Relaxed structures: VSe2

In VSe2 at 0.5 GPa, every V atom was replaced by Ti or Sn. Each began in the structure of VSe2, and the atoms and the lattice relaxed at 0.5 GPa within its symmetry.

VSe2 (R3m), at 0.5 GPa, spin-polarized, relaxed in vdW-DF-cx (SIESTA):
{"group": "R3m", "cell": {"a": 3.319, "c": 18.359}, "sites": [["Se", "3a", 0, 0, 0.5792], ["Se", "3a", 0, 0, 0.7538], ["V", "3a", 0, 0, 0.0001]]}

TiSe2 (R3m), at 0.5 GPa, relaxed in r2SCAN+D3(BJ) (VASP) (doubtful):
{"group": "R3m", "cell": {"a": 3.476, "c": 18.681}, "sites": [["Se", "3a", 0, 0, 0.2481], ["Se", "3a", 0, 0, 0.419], ["Ti", "3a", 0, 0, 0.9998]]}

TiSe2 (R3m), at 0.5 GPa, relaxed in rev-vdW-DF2 (VASP):
{"group": "R3m", "cell": {"a": 3.473, "c": 18.501}, "sites": [["Se", "3a", 0, 0, 0.5793], ["Se", "3a", 0, 0, 0.7535], ["Ti", "3a", 0, 0, 0.0003]]}

TiSe2 (R3m), at 0.5 GPa, relaxed in vdW-DF-cx (SIESTA):
{"group": "R3m", "cell": {"a": 3.465, "c": 18.375}, "sites": [["Se", "3a", 0, 0, 0.5781], ["Se", "3a", 0, 0, 0.7547], ["Ti", "3a", 0, 0, 0.0003]]}

SnSe2 (R3m), at 0.5 GPa, relaxed in r2SCAN+D3(BJ) (VASP):
{"group": "R3m", "cell": {"a": 3.782, "c": 17.88}, "sites": [["Se", "3a", 0, 0, 0.2381], ["Se", "3a", 0, 0, 0.429], ["Sn", "3a", 0, 0, 0.9998]]}

SnSe2 (R3m), at 0.5 GPa, relaxed in rev-vdW-DF2 (VASP):
{"group": "R3m", "cell": {"a": 3.867, "c": 17.159}, "sites": [["Se", "3a", 0, 0, 0.5646], ["Se", "3a", 0, 0, 0.7676], ["Sn", "3a", 0, 0, 0.0008]]}

SnSe2 (R3m), at 0.5 GPa, relaxed in vdW-DF-cx (SIESTA):
{"group": "R3m", "cell": {"a": 3.877, "c": 17.129}, "sites": [["Se", "3a", 0, 0, 0.5638], ["Se", "3a", 0, 0, 0.7685], ["Sn", "3a", 0, 0, 0.0008]]}
